Relaxed structures: PtSi2

In PtSi2, a fraction x of the Pt atoms was replaced by Pd. Every composition used one cell of 12 atoms with 4 of these sites, and the atoms and the lattice relaxed.

PtSi2 (Pnnm), relaxed in GAM (VASP):
{"group": "Pnnm", "cell": {"a": 5.757, "b": 5.996, "c": 2.689}, "sites": [["Pt", "2a", 0, 0, 0], ["Si", "4g", 0.1579, 0.382, 0]]}

PtSi2 (Pnnm), relaxed in HISS (our DFT code):
{"group": "Pnnm", "cell": {"a": 5.604, "b": 6.014, "c": 2.774}, "sites": [["Pt", "2a", 0, 0, 0], ["Si", "4g", 0.1619, 0.3773, 0]]}

PdPt3Si8 (C2/m), relaxed in PBEsol (our DFT code):
{"group": "C2/m", "cell": {"a": 11.313, "b": 5.56, "c": 8.239, "beta": 133.36}, "sites": [["Pd", "2a", 0, 0, 0], ["Pt", "2b", 0, 0.5, 0], ["Pt", "4h", 0, 0.2502, 0.5], ["Si", "4i", 0.1068, 0, 0.3774], ["Si", "4i", 0.1071, 0.5, 0.3766], ["Si", "8j", 0.2287, 0.2482, 0.1213]]}

PdPt3Si8 (C2/m), relaxed in GAM (VASP):
{"group": "C2/m", "cell": {"a": 11.592, "b": 5.356, "c": 8.299, "beta": 134.2}, "sites": [["Pd", "2a", 0, 0, 0], ["Pt", "2b", 0, 0.5, 0], ["Pt", "4h", 0, 0.2497, 0.5], ["Si", "4i", 0.228, 0.5, 0.617], ["Si", "4i", 0.2295, 0, 0.6164], ["Si", "8j", 0.1128, 0.2488, 0.8847]]}

PdPt3Si8 (C2/m), relaxed in HSE06 (our DFT code):
{"group": "C2/m", "cell": {"a": 11.302, "b": 5.567, "c": 8.24, "beta": 133.26}, "sites": [["Pd", "2a", 0, 0, 0], ["Pt", "2b", 0, 0.5, 0], ["Pt", "4h", 0, 0.2502, 0.5], ["Si", "4i", 0.1071, 0, 0.3781], ["Si", "4i", 0.1072, 0.5, 0.3768], ["Si", "8j", 0.2284, 0.2484, 0.1208]]}

PdPt3Si8 (C2/m), relaxed in HISS (our DFT code):
{"group": "C2/m", "cell": {"a": 11.268, "b": 5.536, "c": 8.218, "beta": 133.23}, "sites": [["Pd", "2a", 0, 0, 0], ["Pt", "2b", 0, 0.5, 0], ["Pt", "4h", 0, 0.2502, 0.5], ["Si", "4i", 0.1074, 0.5, 0.377], ["Si", "4i", 0.1075, 0, 0.3786], ["Si", "8j", 0.2284, 0.2484, 0.1204]]}

PdPtSi4 (Fdd2), relaxed in PBEsol (our DFT code):
{"group": "Fdd2", "cell": {"a": 11.362, "b": 11.923, "c": 5.548}, "sites": [["Pd", "8a", 0, 0, 0.0003], ["Pt", "8a", 0, 0, 0.4997], ["Si", "16b", 0.082, 0.1894, 0.4982], ["Si", "16b", 0.0829, 0.1898, 0.0018]]}

PdPtSi4 (Fdd2), relaxed in GAM (VASP) (doubtful: it relaxed to a cell whose proportions differ from the given one's by over 8%):
{"group": "Fdd2", "cell": {"a": 11.685, "b": 11.743, "c": 5.333}, "sites": [["Pd", "8a", 0, 0, 0.2504], ["Pt", "8a", 0, 0, 0.7496], ["Si", "16b", 0.0548, 0.3295, 0.9986], ["Si", "16b", 0.0563, 0.3325, 0.5014]]}

PdPtSi4 (Fdd2), relaxed in HSE06 (our DFT code):
{"group": "Fdd2", "cell": {"a": 11.361, "b": 11.926, "c": 5.569}, "sites": [["Pd", "8a", 0, 0, 0.9996], ["Pt", "8a", 0, 0, 0.5004], ["Si", "16b", 0.0822, 0.3102, 0.0016], ["Si", "16b", 0.0833, 0.3094, 0.4984]]}

PdPtSi4 (Fdd2), relaxed in HISS (our DFT code):
{"group": "Fdd2", "cell": {"a": 11.334, "b": 11.9, "c": 5.537}, "sites": [["Pd", "8a", 0, 0, 0.9996], ["Pt", "8a", 0, 0, 0.5003], ["Si", "16b", 0.082, 0.3101, 0.0016], ["Si", "16b", 0.0831, 0.309, 0.4984]]}

Pd3PtSi8 (C2/m), relaxed in PBEsol (our DFT code):
{"group": "C2/m", "cell": {"a": 11.418, "b": 5.521, "c": 8.236, "beta": 133.85}, "sites": [["Pd", "2d", 0, 0.5, 0.5], ["Pd", "4g", 0, 0.2497, 0], ["Pt", "2c", 0, 0, 0.5], ["Si", "4i", 0.1074, 0.5, 0.8815], ["Si", "4i", 0.1079, 0, 0.8805], ["Si", "8j", 0.2276, 0.2518, 0.6204]]}

Pd3PtSi8 (C2/m), relaxed in HSE06 (our DFT code):
{"group": "C2/m", "cell": {"a": 11.425, "b": 5.541, "c": 8.239, "beta": 133.86}, "sites": [["Pd", "2d", 0, 0.5, 0.5], ["Pd", "4g", 0, 0.2496, 0], ["Pt", "2c", 0, 0, 0.5], ["Si", "4i", 0.1079, 0.5, 0.8831], ["Si", "4i", 0.1083, 0, 0.8813], ["Si", "8j", 0.2265, 0.2517, 0.619]]}

Pd3PtSi8 (C2/m), relaxed in HISS (our DFT code):
{"group": "C2/m", "cell": {"a": 11.401, "b": 5.516, "c": 8.219, "beta": 133.88}, "sites": [["Pd", "2d", 0, 0.5, 0.5], ["Pd", "4g", 0, 0.2495, 0], ["Pt", "2c", 0, 0, 0.5], ["Si", "4i", 0.1084, 0.5, 0.8842], ["Si", "4i", 0.1087, 0, 0.8818], ["Si", "8j", 0.2261, 0.2516, 0.6182]]}

PdSi2 (Pnnm), relaxed in HSE06 (our DFT code):
{"group": "Pnnm", "cell": {"a": 5.76, "b": 5.891, "c": 2.763}, "sites": [["Pd", "2a", 0, 0, 0], ["Si", "4g", 0.1674, 0.3845, 0]]}

PdSi2 (Pnnm), relaxed in HISS (our DFT code):
{"group": "Pnnm", "cell": {"a": 5.752, "b": 5.869, "c": 2.753}, "sites": [["Pd", "2a", 0, 0, 0], ["Si", "4g", 0.1675, 0.3858, 0]]}
